Relaxed structures: Al2PSb

Biaxial strain was applied to Al2PSb in the (0001) plane. Positive strain is tensile. Indices refer to the conventional cell of the ordered crystal (R3m). The atoms and the rest of the lattice relaxed, so that the only stress is the imposed one.

Al2PSb (R3m), -2% biaxial strain in the (0001) plane, relaxed in PBEsol (VASP):
{"group": "R3m", "cell": {"a": 4.024, "c": 20.466}, "sites": [["Al", "3a", 0, 0, 0.5071], ["Al", "3a", 0, 0, 0.9906], ["P", "3a", 0, 0, 0.8749], ["Sb", "3a", 0, 0, 0.3775]]}

Al2PSb (R3m), -1% biaxial strain in the (0001) plane, relaxed in PBEsol (VASP):
{"group": "R3m", "cell": {"a": 4.065, "c": 20.351}, "sites": [["Al", "3a", 0, 0, 0.5074], ["Al", "3a", 0, 0, 0.991], ["P", "3a", 0, 0, 0.8746], ["Sb", "3a", 0, 0, 0.377]]}

Al2PSb (R3m), +1% biaxial strain in the (0001) plane, relaxed in PBEsol (VASP):
{"group": "R3m", "cell": {"a": 4.147, "c": 20.133}, "sites": [["Al", "3a", 0, 0, 0.508], ["Al", "3a", 0, 0, 0.992], ["P", "3a", 0, 0, 0.8741], ["Sb", "3a", 0, 0, 0.3759]]}

Al2PSb (R3m), +2% biaxial strain in the (0001) plane, relaxed in PBEsol (VASP):
{"group": "R3m", "cell": {"a": 4.188, "c": 20.028}, "sites": [["Al", "3a", 0, 0, 0.5083], ["Al", "3a", 0, 0, 0.9924], ["P", "3a", 0, 0, 0.8739], ["Sb", "3a", 0, 0, 0.3754]]}

Al2PSb (R3m), +2% biaxial strain in the (0001) plane, other dimensions held, relaxed in PBEsol (VASP):
{"group": "R3m", "cell": {"a": 4.188, "c": 20.235}, "sites": [["Al", "3a", 0, 0, 0.5079], ["Al", "3a", 0, 0, 0.9922], ["P", "3a", 0, 0, 0.8743], ["Sb", "3a", 0, 0, 0.3756]]}
